Relaxed structures: Au2AgAlTe4

One point defect at a time was put into Au2AgAlTe4: Ag vacancy; Te vacancy; Au-on-Te antisite. The perfect cell has 32 atoms. Its lattice was held, and the atoms relaxed.

Au2AgAlTe4 (I-42m), relaxed in r2SCAN:
{"group": "I-42m", "cell": {"a": 6.216, "c": 12.545}, "sites": [["Ag", "2a", 0, 0, 0], ["Al", "2b", 0, 0, 0.5], ["Au", "4d", 0, 0.5, 0.25], ["Te", "8i", 0.2426, 0.2426, 0.3761]]}

Au2AgAlTe4 (I-42m), relaxed in PBEsol:
{"group": "I-42m", "cell": {"a": 6.151, "c": 12.492}, "sites": [["Ag", "2a", 0, 0, 0], ["Al", "2b", 0, 0, 0.5], ["Au", "4d", 0, 0.5, 0.25], ["Te", "8i", 0.2452, 0.2452, 0.3757]]}

A neutral Ag vacancy in Au2AgAlTe4 (I-42m), 32-atom cell, relaxed in r2SCAN:
{"group": "I-4m2", "cell": {"a": 8.791, "c": 25.09}, "sites": [["Ag", "2b", 0, 0, 0.5], ["Ag", "2c", 0, 0.5, 0.25], ["Ag", "2d", 0, 0.5, 0.75], ["Al", "4e", 0, 0, 0.2514], ["Al", "4f", 0, 0.5, 0.5022], ["Au", "16j", 0.2394, 0.2493, 0.8778], ["Te", "8i", 0, 0.2401, 0.9449], ["Te", "8i", 0, 0.2411, 0.1879], ["Te", "8i", 0, 0.2441, 0.686], ["Te", "8i", 0, 0.2588, 0.4375]]}

A neutral Ag vacancy in Au2AgAlTe4 (I-42m), 32-atom cell, relaxed in PBEsol:
{"group": "I-4m2", "cell": {"a": 8.699, "c": 24.985}, "sites": [["Ag", "2b", 0, 0, 0.5], ["Ag", "2c", 0, 0.5, 0.25], ["Ag", "2d", 0, 0.5, 0.75], ["Al", "4e", 0, 0, 0.252], ["Al", "4f", 0, 0.5, 0.5029], ["Au", "16j", 0.2387, 0.2485, 0.8781], ["Te", "8i", 0, 0.233, 0.9459], ["Te", "8i", 0, 0.2434, 0.1877], ["Te", "8i", 0, 0.2475, 0.6853], ["Te", "8i", 0, 0.2568, 0.4375]]}

A neutral Te vacancy in Au2AgAlTe4 (I-42m), 32-atom cell, relaxed in r2SCAN:
31
Lattice="6.2164 -6.2164 0 6.2164 6.2164 0 -6.2164 0 12.5452" pbc="T T T"
Al 3.019 -3.019 0.001
Ag 6.247 -0.03 0.125
Te 1.373 1.756 1.493
Te 4.46 4.843 1.493
Te 4.555 -1.594 1.66
Te 7.81 1.662 1.66
Au 3.322 0.547 2.732
Au 5.669 2.894 2.732
Au 5.471 -3.296 3.503
Au 9.512 0.746 3.503
Te 7.712 -1.496 4.405
Te 4.728 1.488 4.813
Te -0.711 0.711 4.984
Ag 3.623 -3.623 5.97
Ag 2.97 3.247 6.148
Al 6.349 -0.133 6.161
Te 1.605 -4.716 7.645
Te 4.716 -1.605 7.645
Al -0.906 0.906 7.707
Te -1.368 -1.749 7.774
Te 1.749 1.368 7.774
Au -2.811 0.032 9.205
Au -0.032 2.811 9.205
Au 0.118 -3.318 9.445
Au 3.318 -0.118 9.445
Te 1.641 4.575 10.769
Te 1.518 -1.518 10.906
Te 4.611 1.605 11.037
Te -1.633 1.633 11.123
Ag 0.105 6.111 12.409
Al 2.98 -2.98 12.539

A neutral Te vacancy in Au2AgAlTe4 (I-42m), 32-atom cell, relaxed in PBEsol:
31
Lattice="6.1509 -6.1509 0 6.1509 6.1509 0 -6.1509 0 12.4923" pbc="T T T"
Al 9.09 -2.94 0.034
Ag 6.182 -0.032 0.143
Te 1.326 1.714 1.526
Te 4.437 4.825 1.526
Te 4.535 -1.593 1.657
Te 7.744 1.616 1.657
Au 3.332 0.55 2.714
Au 5.601 2.819 2.714
Au 5.499 -3.328 3.444
Au 9.479 0.652 3.444
Te 7.668 -1.517 4.35
Te 4.657 1.494 4.824
Te -0.659 0.659 4.996
Ag 3.648 -3.648 5.914
Al 6.303 -0.152 6.105
Ag 2.924 3.227 6.167
Te 1.611 -4.644 7.591
Te 4.644 -1.611 7.591
Te -1.378 -1.675 7.723
Al -1.044 1.044 7.73
Te 1.675 1.378 7.723
Au -2.858 0.028 9.227
Au -0.028 2.858 9.227
Au 0.12 -3.224 9.349
Au 3.224 -0.12 9.349
Te 1.599 4.551 10.741
Te 1.486 -1.486 10.867
Te 4.588 1.563 10.908
Te -1.601 1.601 11.102
Ag 0.078 6.073 12.364
Al 3.02 3.13 12.474

A neutral Au-on-Te antisite in Au2AgAlTe4 (I-42m), 32-atom cell, relaxed in r2SCAN:
32
Lattice="6.2164 -6.2164 0 6.2164 6.2164 0 -6.2164 0 12.5452" pbc="T T T"
Al 3.113 -3.113 0
Al 3.121 3.096 0.027
Ag 6.208 0.009 0.078
Te 4.623 -1.65 1.597
Te 1.569 1.586 1.554
Te 7.867 1.594 1.597
Te 4.63 4.648 1.554
Au 3.297 0.16 3.034
Au 6.056 2.92 3.034
Au 6.251 -3.134 3.206
Au 9.35 -0.035 3.206
Au 1.371 -1.371 4.524
Te 4.713 -4.713 4.773
Te 7.715 -1.498 4.757
Te 4.69 1.526 4.86
Al 0.111 -0.111 6.145
Ag 3 -3 6.157
Al 6.216 0 6.351
Ag 3.057 3.159 6.373
Te 1.519 -4.655 7.816
Te -1.445 -1.483 7.812
Te 4.655 -1.519 7.816
Te 1.483 1.445 7.812
Au -0.002 -3.09 9.444
Au -3.085 0.031 9.362
Au 3.09 0.002 9.444
Au -0.031 3.085 9.362
Te 1.633 4.584 10.933
Te 1.593 -1.593 11.036
Te -1.585 1.585 11.013
Te 4.63 1.586 11.003
Ag 0.05 6.167 12.494

A neutral Au-on-Te antisite in Au2AgAlTe4 (I-42m), 32-atom cell, relaxed in PBEsol:
32
Lattice="6.1509 -6.1509 0 6.1509 6.1509 0 -6.1509 0 12.4923" pbc="T T T"
Al 3.09 3.06 0.034
Ag 6.141 0.01 0.077
Te 4.59 -1.618 1.593
Te 1.538 1.548 1.558
Te 7.768 1.561 1.593
Te 4.603 4.613 1.558
Au 3.246 0.141 3.046
Au 6.01 2.905 3.046
Au 6.178 -3.104 3.188
Au 9.254 -0.027 3.188
Au 1.38 -1.38 4.482
Te 7.652 -1.501 4.727
Te 4.649 -4.649 4.757
Te 4.626 1.525 4.836
Ag 2.965 -2.965 6.125
Al 0.121 -0.121 6.111
Al 6.154 -0.003 6.324
Ag 3.026 3.125 6.347
Te 1.519 -4.583 7.783
Te -1.444 -1.476 7.784
Te 4.583 -1.519 7.783
Te 1.476 1.444 7.784
Au -3.056 0.036 9.322
Au -0.036 3.056 9.322
Au 0 -3.056 9.402
Au 3.056 0 9.402
Te 4.596 1.554 10.949
Te 1.595 4.556 10.873
Te 1.559 -1.559 10.991
Te -1.552 1.552 10.961
Ag 0.047 6.104 12.444
Al 3.078 3.073 12.486
